Triclinic K2Sn4SeS7 from first principles

This crystal was derived from KSn2Se4 (Cm) by replacing 87.5% of the Se by S in an ordered pattern.

How was it computed?
HSE06: hybrid DFT (VASP), gave the structure
r2SCAN: meta-GGA DFT (VASP), relaxed for itself

Computing times, on virtual CPUs of a shared Intel Xeon server
Method | k-points | One run
HSE06 (VASP) | 2×2×2 | 5.5 min on 16 CPUs
r2SCAN (VASP) | 4×4×4 | 3.5 min on 16 CPUs
LC-ωPBE (VASP) | 2×2×2 | 5.1 min on 16 CPUs
One run is the wall time to compute the 14-atom cell from scratch, at fixed geometry with those k-points, plus any analysis of its bands, orbitals and charges, which differs between methods. Semilocal runs correct the energies, forces and stresses of HSE06 (VASP) for a coarse k-mesh, and a single run's time leaves them out.

The formation energy's elemental references include the S8 molecule. The HSE06 k-mesh is coarse, which can put its gap about 0.1 eV off.

What does the calculation predict?
Property | Method and value
Band gap (eV) | HSE06 gives 2.57, r2SCAN gives 2.04
Formation energy (eV/atom) | HSE06 gives −0.686, r2SCAN gives −0.757
Volume per atom (Å³) | HSE06 gives 30.86, r2SCAN gives 30.32

In HSE06 the gap is indirect; the valence edge is mainly S p and Sn s; the conduction edge is mainly Sn s and S p. LC-ωPBE typically makes a semiconductor's gap 4.5 eV too wide. The hybrid LC-ωPBE in the program VASP disagrees on the band gap, giving 7.50 eV.

What is known of its stability?
At 0 K, the machine-learned potential PET-MAD-S 1.6 finds no imaginary vibration in a supercell of 28 atoms.

Where are the atoms?
The crystal is triclinic (P1). Its primitive cell in POSCAR format:
K2Sn4SeS7
1.0
3.2414 -9.399 0.1261
3.089 9.346 -0.07
-0.6918 -0.0712 7.2781
K S Se Sn
2 7 1 4
Direct
0.8546 0.1472 0.9765
0.1666 0.8472 0.0392
0.8118 0.8067 0.1552
0.8036 0.8036 0.6988
0.6619 0.3441 0.9005
0.3246 0.6707 0.9084
0.6754 0.072 0.4987
0.0735 0.688 0.4944
0.4504 0.2524 0.3894
0.2273 0.4229 0.3884
0.6016 0.6039 0.4112
0.5097 0.4878 0.9037
0.322 0.7078 0.5982
0.7092 0.3381 0.587